Relaxed structures: RbAgSiF6

One point defect at a time was put into RbAgSiF6: F interstitial; H interstitial; O interstitial. The perfect cell has 27 atoms. Its lattice was held, and the atoms relaxed.

A neutral F interstitial in RbAgSiF6 (P312), 27-atom cell, spin-polarized, relaxed in r2SCAN (VASP):
{"group": "R32", "cell": {"a": 10.008, "c": 15.994}, "sites": [["Ag", "3a", 0, 0, 0], ["Ag", "6c", 0, 0, 0.3704], ["F", "3b", 0, 0, 0.5], ["F", "18f", 0.0553, 0.8138, 0.0685], ["F", "18f", 0.06, 0.5749, 0.0676], ["F", "18f", 0.0866, 0.8469, 0.7102], ["Rb", "9e", 0, 0.3471, 0.5], ["Si", "9d", 0, 0.6647, 0]]}

A neutral F interstitial in RbAgSiF6 (P312), 27-atom cell, spin-polarized, relaxed in PBEsol (Quantum ESPRESSO):
{"group": "R32", "cell": {"a": 9.948, "c": 16.241}, "sites": [["Ag", "3b", 0, 0, 0.5], ["Ag", "6c", 0, 0, 0.1277], ["F", "3a", 0, 0, 0], ["F", "18f", 0.0583, 0.8158, 0.567], ["F", "18f", 0.0622, 0.5747, 0.5664], ["F", "18f", 0.0854, 0.8462, 0.2113], ["Rb", "9d", 0, 0.3471, 0], ["Si", "9e", 0, 0.6644, 0.5]]}

A neutral H interstitial in RbAgSiF6 (P312), 27-atom cell, spin-polarized, relaxed in r2SCAN (VASP):
{"group": "R32", "cell": {"a": 10.008, "c": 15.994}, "sites": [["Ag", "3a", 0, 0, 0], ["Ag", "6c", 0, 0, 0.3938], ["F", "18f", 0.0372, 0.8019, 0.0717], ["F", "18f", 0.0442, 0.5633, 0.0718], ["F", "18f", 0.0868, 0.8557, 0.6968], ["H", "3b", 0, 0, 0.5], ["Rb", "9e", 0, 0.3733, 0.5], ["Si", "9d", 0, 0.66, 0]]}

A neutral H interstitial in RbAgSiF6 (P312), 27-atom cell, spin-polarized, relaxed in PBEsol (Quantum ESPRESSO):
{"group": "R32", "cell": {"a": 9.948, "c": 16.241}, "sites": [["Ag", "3b", 0, 0, 0.5], ["Ag", "6c", 0, 0, 0.1046], ["F", "18f", 0.0395, 0.8035, 0.5705], ["F", "18f", 0.0466, 0.5631, 0.5707], ["F", "18f", 0.0857, 0.8556, 0.198], ["H", "3a", 0, 0, 0], ["Rb", "9d", 0, 0.3752, 0], ["Si", "9e", 0, 0.6595, 0.5]]}

A neutral O interstitial in RbAgSiF6 (P312), 27-atom cell, spin-polarized, relaxed in r2SCAN (VASP):
{"group": "R32", "cell": {"a": 10.008, "c": 15.994}, "sites": [["Ag", "3a", 0, 0, 0], ["Ag", "6c", 0, 0, 0.3753], ["F", "18f", 0.0452, 0.8088, 0.0705], ["F", "18f", 0.05, 0.5702, 0.0698], ["F", "18f", 0.0902, 0.8531, 0.7029], ["O", "3b", 0, 0, 0.5], ["Rb", "9e", 0, 0.3547, 0.5], ["Si", "9d", 0, 0.6643, 0]]}

A neutral O interstitial in RbAgSiF6 (P312), 27-atom cell, spin-polarized, relaxed in PBEsol (Quantum ESPRESSO):
{"group": "R32", "cell": {"a": 9.948, "c": 16.241}, "sites": [["Ag", "3b", 0, 0, 0.5], ["Ag", "6c", 0, 0, 0.122], ["F", "18f", 0.0462, 0.8094, 0.5694], ["F", "18f", 0.0504, 0.5688, 0.569], ["F", "18f", 0.0891, 0.8539, 0.2028], ["O", "3a", 0, 0, 0], ["Rb", "9d", 0, 0.3561, 0], ["Si", "9e", 0, 0.6634, 0.5]]}
